Crystal record: CuHg2GaTe2S2 (C2)

CuHg2GaTe2S2 was modelled from CuHg2GaSe4 (I-4) by rearranging the Cu and Hg atoms into a pattern of space group I-42m, then replacing Se by S, then replacing 50% of the S by Te in an ordered pattern.

We optimised the atoms and lattice with plane-wave r2SCAN in VASP, keeping the symmetry. We then ran the hybrid HSE06 (VASP) on the result. For comparison we relaxed it with PBEsol (VASP).

Computing times, on virtual CPUs of a shared Intel Xeon server
Method | k-points | One run
r2SCAN (VASP) | 7×7×7 | not given
r2SCAN (GPAW) | 7×7×7 | 8.1 min on 8 CPUs
PBEsol (VASP) | 7×7×7 | not given
LAK (VASP) | 7×7×7 | not given
TM (VASP) | 7×7×7 | not given
HSE06 (VASP) | 4×4×4 | not given
r2SCANh (VASP) | 3×3×3 | not given
One run is the wall time to compute the 8-atom cell from scratch, at fixed geometry with those k-points, plus any analysis of its bands, orbitals and charges, which differs between methods. Semilocal runs correct the energies, forces and stresses of r2SCANh (VASP) for a coarse k-mesh, and a single run's time leaves them out.

Spin-orbit coupling is left out of the properties listed below, though the crystal holds Hg and Te. The formation energy's elemental references include the S8 molecule.

The crystal is monoclinic (C2). Its primitive cell in extended XYZ format, in Å:
8
Lattice="-2.9646 -2.9488 6.0946 2.9646 2.9081 6.0747 -2.9646 2.9488 -6.0946" pbc="T T T"
Hg -2.89 -2.8 6.133
Hg -2.89 2.779 -0.049
Ga 0.218 2.918 3.032
Te -1.512 1.401 4.359
Te 1.452 1.487 7.8
S -1.458 1.427 -1.74
S -1.458 -1.447 7.825
Cu -3.32 -0.01 3.042

Property | r2SCAN | HSE06 | PBEsol
Band gap (eV) | 0.16 | 0.78 | 0.00
Formation energy (eV/atom) | −0.329 | n/a | −0.261
Volume per atom (Å³) | 26.41 | n/a | 25.77

The r2SCAN gap is so narrow that the bands may be crossed or inverted.

At 0 K, the machine-learned potential SevenNet-0 finds no imaginary vibration in a supercell of 64 atoms. Its r2SCAN energy of mixing from CuHg2GaS4 and CuHg2GaTe4 in the I-42m structure is +21 meV/atom.